Ho2Co6As5 (I4/mmm)

The starting structure is that of Ca2Cu6P5 (I4/mmm), with Ca replaced by Ho, Cu replaced by Co, and P replaced by As.

VASP relaxed the atoms and the lattice in PBE, with PBE PAW potentials (Co, As, Ho_3), a 520 eV cutoff, Gaussian smearing of 0.1 eV and 7×7×7 k-points along the computed cell's own vectors. The spins are collinear and spin–orbit coupling is left out, so no moment has an orbital part. An atom's moment is the part within a sphere round it, so the atoms' moments needn't add up to the cell's. In a test, such moments on V to Ni lay typically 0.2 to 0.4 μB from measured ordered moments. In a test, a search of spin orders like the one below ended with antiparallel spins for three in four known antiferromagnets, and with parallel ones for seven in eight ferromagnets.

Computing times, on virtual CPUs of a shared Intel Xeon server
Method | k-points | Work | Runs | Total CPU time
PBE (VASP) | 7×7×7 | 1 cell of 13 atoms, relaxed | 5 | 6.3 h
A total includes any relaxation, mostly from another method's geometry, and further runs for band edges, spin states, other properties or references, whose cells and meshes can differ.

The 4f electrons of Ho are frozen in the core, as in Ho³⁺, so no computed moment includes theirs. By Hund's rules the free ion has 10 μB, from spin and orbit together, and a crystal's field can lower that. The PBE formation energy is against the pure elements, each relaxed by the same method, and has no fitted corrections. In a test on known compounds, such values lay typically 0.05 eV per atom from measured enthalpies, and over 0.18 in one case of ten. It doesn't show whether the crystal is stable against other compounds.

The crystal is tetragonal, I4/mmm (No. 139), with a = 3.937 Å, c = 25.347 Å. These and the sites are of the conventional cell, and the computed one has 13 atoms.

Element | Site | Position | Spin moment in PBE, without the 4f electrons of Ho (μB)
Co | 4d | 0, 1/2, 1/4 | 0.74
Co | 8g | 0, 1/2, 0.0526 | 0.22
As | 4e | 0, 0, 0.2020 | 0.01
As | 2b | 0, 0, 1/2 | −0.01
As | 4e | 0, 0, 0.0993 | 0.00
Ho | 4e | 0, 0, 0.3479 | 0.02

Property | Method and value
Net spin moment of the 13-atom cell, without the 4f electrons of Ho | PBE gives 2.35 μB
Formation energy | PBE gives −0.553 eV/atom
Volume | PBE gives 15.11 Å³ per atom

In PBE the state given has parallel spins, and no gap or one of under 0.1 eV. Its spins started with sizes of 2.5 μB on Co. The crystal was first relaxed from a start with parallel spins, and two other patterns of signs were then tried at that geometry. The first state is the one given. The nearest other had antiparallel spins that cancel, and lay 4 meV per atom of Co above it. So small a difference leaves the true order open. The relaxation kept the symmetry of the atoms and their starting spins. Any distortions of under 0.02 Å were then averaged out.